WMoO6 (P4212)

The starting structure is that of WO3 (P4/ncc), with 1/2 of the W replaced by Mo in one ordered arrangement.

Method
The geometry is from LDA (420 eV cutoff) under symmetry constraints. Single-point runs followed with the hybrid HSE06. Values from the machine-learned potential MACE-MPA-0 and r2SCAN follow a separate relaxation.

Computing times, on virtual CPUs of a shared Intel Xeon (Granite Rapids) server
Method | k-points | One run
LDA | 6×6×4 | 1.9 min on 1 CPU
r2SCAN | 6×6×4 | 71 s on 1 CPU
HSE06 | 4×4×2 | 2.3 min on 4 CPUs
MACE-MPA-0 | n/a | under 1 s on 1 CPU
One run is the wall time to compute the 16-atom cell from scratch, at fixed geometry with those k-points, plus any analysis of its bands, orbitals and charges, which differs between methods.

A machine-learned potential finds that this structure, once disturbed, distorts and gains at least 21 meV per atom. Spin-orbit coupling is left out of the properties listed below, though the crystal holds W. In r2SCAN, the conduction edge lies off the points of symmetry and was only roughly located, which at times puts the electron mass 10% or more off.

Structure
{"space_group": "P4212 (No. 90)", "abc_angstrom": [5.134, 5.134, 7.837], "angles": [90, 90, 90], "sites": [["O", "4f", 0.3067, 0.3067, 0.5], ["O", "4e", 0.1943, 0.1943, 0], ["O", "2c", 0.5, 0, 0.2574], ["O", "2c", 0, 0.5, 0.2412], ["Mo", "2c", 0.5, 0, 0.0369], ["W", "2c", 0, 0.5, 0.463]]}

Mo has 6 O at 1.73 to 2.18 Å; W has 6 O at 1.74 to 2.19 Å.

Properties
Property | Method and value
Band gap (eV) | LDA gives 0.54, HSE06 gives 1.62, r2SCAN gives 0.85
Formation energy (eV/atom) | LDA gives −2.339, r2SCAN gives −2.176
Volume per atom (Å³) | LDA gives 12.91, MACE-MPA-0 gives 14.41, r2SCAN gives 13.57
Harmonic-mean electron mass (m_e) | r2SCAN gives 0.248
Highest TO phonon at Γ (cm⁻¹) | LDA gives 1063, MACE-MPA-0 gives 1028

In LDA the gap is nearly direct; the valence edge is mainly O p; the conduction edge is mainly Mo d.

Stability
At 0 K, LDA finds it unstable, with imaginary vibration at the zone centre (down to 237i cm⁻¹).